Computed properties of Ge2SbBiO5 (P3m1)

Ge2SbBiO5 was derived from Ge2SbAuO5 (P3m1; itself made from Ge2Sb2Te5 by substitution) by replacing Au by Bi.

We optimised the atoms and lattice with plane-wave rev-vdW-DF2 in VASP, keeping the symmetry.

Computing times, on virtual CPUs of a shared server
Method | k-points | One run
rev-vdW-DF2 (VASP) | 12×12×2 | 2.5 min on 2 CPUs
LAK (VASP) | 12×12×2 | 7.5 min on 2 CPUs
HSE06 (VASP) | 7×7×1 | 6.5 min on 8 CPUs
One run is the wall time to compute the 9-atom cell from scratch, at fixed geometry with those k-points, plus any analysis of its bands, orbitals and charges, which differs between methods.

A machine-learned potential finds that this structure, once disturbed, distorts and gains at least 300 meV per atom.

Formation energy (eV/atom): rev-vdW-DF2 gives −0.976
Volume per atom (Å³): rev-vdW-DF2 gives 15.55

It has no band gap in rev-vdW-DF2.

{"space_group": "P3m1 (No. 156)", "abc_angstrom": [3.354, 3.354, 14.368], "angles": [90, 90, 120], "sites": [["O", "1a", 0, 0, 0.9855], ["O", "1c", 0.6667, 0.3333, 0.7507], ["O", "1b", 0.3333, 0.6667, 0.1567], ["O", "1b", 0.3333, 0.6667, 0.5666], ["O", "1c", 0.6667, 0.3333, 0.3139], ["Ge", "1b", 0.3333, 0.6667, 0.9285], ["Ge", "1c", 0.6667, 0.3333, 0.1883], ["Sb", "1a", 0, 0, 0.6756], ["Bi", "1a", 0, 0, 0.4341]]}

Bi has 6 O at 2.59 to 2.72 Å; Sb has 6 O at 2.22 to 2.49 Å.